Relaxed structures: Bi2O2Se

The amount of In in Bi2O2Se was varied, by putting it in place of one Bi atom in cells of 25 and 10 atoms. In each cell the atoms and the lattice relaxed.

Bi2O2Se (I4/mmm), relaxed in CAM-B3LYP (our DFT code):
{"group": "I4/mmm", "cell": {"a": 3.891, "c": 12.388}, "sites": [["Bi", "4e", 0, 0, 0.3507], ["O", "4d", 0, 0.5, 0.25], ["Se", "2a", 0, 0, 0]]}

Bi2O2Se (I4/mmm), relaxed in WC (SIESTA):
{"group": "I4/mmm", "cell": {"a": 3.913, "c": 12.282}, "sites": [["Bi", "4e", 0, 0, 0.3547], ["O", "4d", 0, 0.5, 0.25], ["Se", "2a", 0, 0, 0]]}

In substituting for Bi in Bi2O2Se (I4/mmm), 10% In, relaxed in HSE06 (our DFT code):
{"group": "I4", "cell": {"a": 8.624, "c": 12.231}, "sites": [["Bi", "2a", 0, 0, 0.9542], ["Bi", "8c", 0.1011, 0.703, 0.4467], ["Bi", "8c", 0.1039, 0.7, 0.7442], ["In", "2a", 0, 0, 0.2476], ["O", "4b", 0, 0.5, 0.3508], ["O", "8c", 0.0984, 0.1975, 0.3481], ["O", "8c", 0.104, 0.2003, 0.8496], ["Se", "2a", 0, 0, 0.6031], ["Se", "8c", 0.0968, 0.7161, 0.1098]]}

In substituting for Bi in Bi2O2Se (I4/mmm), 10% In, relaxed in PBEsol (our DFT code):
{"group": "I4", "cell": {"a": 8.618, "c": 12.131}, "sites": [["Bi", "2a", 0, 0, 0.2432], ["Bi", "8c", 0.101, 0.2969, 0.7499], ["Bi", "8c", 0.1022, 0.3003, 0.4564], ["In", "2a", 0, 0, 0.9514], ["O", "4b", 0, 0.5, 0.3495], ["O", "8c", 0.0984, 0.8026, 0.8521], ["O", "8c", 0.1027, 0.7996, 0.3507], ["Se", "2a", 0, 0, 0.599], ["Se", "8c", 0.0975, 0.2864, 0.0929]]}

In substituting for Bi in Bi2O2Se (I4/mmm), 10% In, relaxed in r2SCAN (our DFT code):
{"group": "I4", "cell": {"a": 8.662, "c": 12.255}, "sites": [["Bi", "2a", 0, 0, 0.9547], ["Bi", "8c", 0.101, 0.7032, 0.4471], ["Bi", "8c", 0.1037, 0.6999, 0.7444], ["In", "2a", 0, 0, 0.2477], ["O", "4b", 0, 0.5, 0.3508], ["O", "8c", 0.0983, 0.1972, 0.3479], ["O", "8c", 0.1037, 0.2003, 0.8496], ["Se", "2a", 0, 0, 0.6022], ["Se", "8c", 0.0966, 0.7156, 0.1094]]}

In substituting for Bi in Bi2O2Se (I4/mmm), 10% In, relaxed in r2SCAN+D4 (our DFT code):
{"group": "I4", "cell": {"a": 8.633, "c": 12.19}, "sites": [["Bi", "2a", 0, 0, 0.2448], ["Bi", "8c", 0.101, 0.2968, 0.7519], ["Bi", "8c", 0.1032, 0.3002, 0.4559], ["In", "2a", 0, 0, 0.9521], ["O", "4b", 0, 0.5, 0.3492], ["O", "8c", 0.0983, 0.8027, 0.8521], ["O", "8c", 0.1034, 0.7997, 0.3504], ["Se", "2a", 0, 0, 0.598], ["Se", "8c", 0.097, 0.2852, 0.0914]]}

In substituting for Bi in Bi2O2Se (I4/mmm), 10% In, relaxed in TM (VASP):
{"group": "I4", "cell": {"a": 8.661, "c": 12.107}, "sites": [["Bi", "2a", 0, 0, 0.2429], ["Bi", "8c", 0.101, 0.2966, 0.7493], ["Bi", "8c", 0.1021, 0.3005, 0.4568], ["In", "2a", 0, 0, 0.9534], ["O", "4b", 0, 0.5, 0.3492], ["O", "8c", 0.0983, 0.8025, 0.8522], ["O", "8c", 0.1029, 0.7995, 0.3507], ["Se", "2a", 0, 0, 0.5992], ["Se", "8c", 0.0969, 0.2856, 0.0925]]}

In substituting for Bi in Bi2O2Se (I4/mmm), 10% In, relaxed in CAM-B3LYP (our DFT code):
{"group": "I4", "cell": {"a": 8.658, "c": 12.442}, "sites": [["Bi", "2a", 0, 0, 0.9487], ["Bi", "8c", 0.1, 0.7023, 0.4417], ["Bi", "8c", 0.1095, 0.7012, 0.743], ["In", "2a", 0, 0, 0.2433], ["O", "4b", 0, 0.5, 0.3522], ["O", "8c", 0.0982, 0.1967, 0.3478], ["O", "8c", 0.1063, 0.1992, 0.8506], ["Se", "2a", 0, 0, 0.6084], ["Se", "8c", 0.0979, 0.7188, 0.1157]]}

In substituting for Bi in Bi2O2Se (I4/mmm), 10% In, relaxed in WC (SIESTA):
{"group": "I4", "cell": {"a": 8.707, "c": 12.239}, "sites": [["Bi", "2a", 0, 0, 0.2421], ["Bi", "8c", 0.1007, 0.2973, 0.7485], ["Bi", "8c", 0.1017, 0.3002, 0.4566], ["In", "2a", 0, 0, 0.9496], ["O", "4b", 0, 0.5, 0.3497], ["O", "8c", 0.0981, 0.803, 0.8526], ["O", "8c", 0.1019, 0.7997, 0.3507], ["Se", "2a", 0, 0, 0.5997], ["Se", "8c", 0.0973, 0.2878, 0.0939]]}

In substituting for Bi in Bi2O2Se (I4/mmm), 25% In, relaxed in HSE06 (our DFT code):
10
Lattice="-3.8567 3.9349 0.3704 -3.8715 -3.9507 -0.3489 -1.9524 -1.4085 6.0691" pbc="T T T"
Se -4.09 -3.397 -0.24
Se -3.718 0.464 0.111
Bi -5.802 -1.772 1.711
Bi -1.973 -1.681 1.743
O -3.893 -1.74 2.896
O -1.988 0.205 3.049
O -5.82 0.193 3.074
O -3.913 2.093 3.546
In -3.914 -0.015 4.22
Bi -7.711 0.006 4.364

In substituting for Bi in Bi2O2Se (I4/mmm), 25% In, relaxed in PBEsol (our DFT code):
10
Lattice="-3.8505 3.9378 0.4122 -3.8597 -3.9471 -0.4023 -1.9378 -1.329 6.0111" pbc="T T T"
Se -4.05 -3.395 -0.232
Se -3.705 0.492 0.173
Bi -5.814 -1.687 1.65
Bi -1.961 -1.62 1.65
O -3.886 -1.727 2.884
O -5.79 0.217 3.028
O -1.981 0.225 3.042
O -3.884 2.122 3.506
In -3.9 0.014 4.191
Bi -7.711 0.063 4.298

In substituting for Bi in Bi2O2Se (I4/mmm), 25% In, relaxed in r2SCAN (our DFT code):
10
Lattice="-3.8651 3.9413 0.3333 -3.8797 -3.9565 -0.3193 -1.9505 -1.462 6.0693" pbc="T T T"
Se -4.084 -3.448 -0.239
Se -3.728 0.43 0.073
Bi -5.822 -1.789 1.722
Bi -1.969 -1.714 1.754
O -3.9 -1.762 2.896
O -5.821 0.176 3.065
O -1.994 0.19 3.055
O -3.916 2.085 3.516
In -3.918 -0.032 4.221
Bi -7.736 0.007 4.378

In substituting for Bi in Bi2O2Se (I4/mmm), 25% In, relaxed in r2SCAN+D4 (our DFT code):
10
Lattice="-3.8506 3.9121 0.298 -3.8663 -3.9285 -0.2835 -1.944 -1.5034 6.0323" pbc="T T T"
Se -4.067 -3.474 -0.231
Se -3.718 0.378 0.052
Bi -5.808 -1.791 1.716
Bi -1.956 -1.727 1.748
O -3.887 -1.766 2.877
O -1.978 0.174 3.039
O -5.806 0.157 3.053
O -3.901 2.057 3.47
In -3.903 -0.045 4.201
Bi -7.715 0.01 4.369

In substituting for Bi in Bi2O2Se (I4/mmm), 25% In, relaxed in TM (VASP):
10
Lattice="-3.8591 3.8843 0.212 -3.8725 -3.8985 -0.1997 -1.9455 -1.6194 5.9906" pbc="T T T"
Bi -5.847 -1.819 1.716
Bi -1.942 -1.774 1.742
O -3.897 -1.807 2.873
O -5.826 0.116 3.045
O -1.964 0.13 3.036
O -3.894 2.006 3.351
In -3.909 -0.066 4.204
Bi -7.74 0.042 4.363
Se -6.003 -5.197 5.775
Se -5.678 -1.355 5.991
